Relaxed structures: In4Te3

The amount of Cl in In4Te3 was varied, by putting it in place of one Te atom (site 2 of 2) in cells of 28 and 14 atoms. In each cell the atoms and the lattice relaxed.

Cl substituting for Te (site 2 of 2) in In4Te3 (R-3m), 8.33% Cl, relaxed in r2SCAN:
{"group": "R3m", "cell": {"a": 8.72, "c": 39.417}, "sites": [["Cl", "3a", 0, 0, 0.9388], ["In", "3a", 0, 0, 0.2123], ["In", "3a", 0, 0, 0.3604], ["In", "3a", 0, 0, 0.6404], ["In", "3a", 0, 0, 0.7866], ["In", "9b", 0.002, 0.501, 0.7864], ["In", "9b", 0.0028, 0.5014, 0.2127], ["In", "9b", 0.1669, 0.3338, 0.6914], ["In", "9b", 0.1707, 0.3415, 0.976], ["Te", "3a", 0, 0, 0.0684], ["Te", "3a", 0, 0, 0.4983], ["Te", "9b", 0.0018, 0.5009, 0.0691], ["Te", "9b", 0.0025, 0.5013, 0.9311], ["Te", "9b", 0.1677, 0.3355, 0.8315]]}

Cl substituting for Te (site 2 of 2) in In4Te3 (R-3m), 8.33% Cl, relaxed in PBEsol:
{"group": "R3m", "cell": {"a": 8.615, "c": 38.697}, "sites": [["Cl", "3a", 0, 0, 0.0641], ["In", "3a", 0, 0, 0.2136], ["In", "3a", 0, 0, 0.3591], ["In", "3a", 0, 0, 0.6404], ["In", "3a", 0, 0, 0.7871], ["In", "9b", 0.0052, 0.5026, 0.3573], ["In", "9b", 0.1668, 0.3336, 0.9758], ["In", "9b", 0.1678, 0.3356, 0.5471], ["In", "9b", 0.1681, 0.3362, 0.12], ["Te", "3a", 0, 0, 0.5013], ["Te", "3a", 0, 0, 0.9314], ["Te", "9b", 0.0013, 0.5007, 0.5008], ["Te", "9b", 0.1672, 0.3345, 0.2639], ["Te", "9b", 0.168, 0.3359, 0.4029]]}

Cl substituting for Te (site 2 of 2) in In4Te3 (R-3m), 16.7% Cl, relaxed in r2SCAN:
14
Lattice="2.1819 3.7792 0 2.1819 -3.7792 0 -2.1819 1.2597 -26.5931" pbc="T T T"
Te 2.182 1.26 -26.368
In 0 2.519 -24.598
Te 0 0 -22.563
In 2.182 1.26 -20.883
In 0 2.519 -18.877
Te 0 0 -17.135
In 2.182 1.26 -15.157
Te 0 2.519 -13.37
In 0 0 -11.506
Te 2.182 1.26 -9.437
In 2.182 -1.26 -7.772
In 0 0 -5.778
Cl 2.182 1.26 -4.262
In 2.182 -1.26 -1.741

Cl substituting for Te (site 2 of 2) in In4Te3 (R-3m), 16.7% Cl, relaxed in PBEsol:
14
Lattice="2.1545 3.7318 0 2.1545 -3.7318 0 -2.1545 1.2439 -25.9806" pbc="T T T"
Te 2.155 1.244 -25.849
In 0 2.488 -24.103
Te 0 0 -22.117
In 2.155 1.244 -20.427
In 0 2.488 -18.491
Te 0 0 -16.743
In 2.155 1.244 -14.815
Te 0 2.488 -13.011
In 0 0 -11.195
Te 2.155 1.244 -9.181
In 2.155 -1.244 -7.513
In 0 0 -5.576
Cl 2.155 1.244 -4.017
In 2.155 -1.244 -1.818
